Crystal record: TlPbI3 (I4/mcm)

This crystal was built from CsPbI3 (I4/mcm) by replacing Cs by Tl.

Method
HSE06: hybrid DFT (our DFT code), gave the structure
r2SCAN: meta-GGA DFT (our DFT code), relaxed for itself
PET-OMat-S: machine-learned potential, relaxed for itself

Computing times, on virtual CPUs of a shared AMD EPYC server
Method | k-points | One run
HSE06 (our DFT code) | 4×4×4 | 66 s on 6 CPUs
r2SCAN (our DFT code) | 4×4×4 | 71 s on 1 CPU
r2SCAN+rVV10 (VASP) | 4×4×4 | not given
DD-r2SCANH (our DFT code) | 2×2×2 | 55 s on 2 CPUs
PET-OMat-S | n/a | under 1 s on 1 CPU
One run is the wall time to compute the 10-atom cell from scratch, at fixed geometry with those k-points, plus any analysis of its bands, orbitals and charges, which differs between methods. One run of DD-r2SCANH (our DFT code) leaves out the run for its permittivity.

A machine-learned potential finds that this structure, once disturbed, distorts and gains at least 32 meV per atom. Spin-orbit coupling is left out of the properties listed below, though the crystal holds I, Pb and Tl. The formation energy's elemental references include the I2 molecule.

Structure
The crystal is tetragonal, I4/mcm (No. 140), with a = 8.607 Å, c = 12.625 Å. Its sites are I 4a (0, 0, 1/4), 8h (0.334, 0.166, 0); Tl 4b (0, 1/2, 1/4); Pb 4c (0, 0, 0).

Properties
Property | Method and value
Band gap (eV) | HSE06 gives 2.13, r2SCAN gives 1.89
Formation energy (eV/atom) | HSE06 gives −0.756, r2SCAN gives −0.839, PET-OMat-S gives −0.731
Volume per atom (Å³) | HSE06 gives 46.76, r2SCAN gives 46.26, PET-OMat-S gives 47.48
Harmonic-mean electron mass (m_e) | r2SCAN gives 0.190
Harmonic-mean hole mass (m_e) | r2SCAN gives 0.24
Highest TO phonon at Γ (cm⁻¹) | HSE06 gives 118, r2SCAN gives 121, PET-OMat-S gives 113

In HSE06 the gap is direct. Local-orbital LDA in the program CP2K disagrees on the band gap, giving 1.15 eV. The hybrid DD-r2SCANH in our DFT code disagrees on the band gap, giving 2.68 eV. TASK in the program GPAW has no result, as it didn't converge within the allowed steps.

Experiment
A sample of this composition has been made, with a cell that fits Cmcm (Conrad et al., 2026).

Stability
At 0 K, HSE06 finds it unstable, with imaginary vibration at the zone centre (down to 30i cm⁻¹).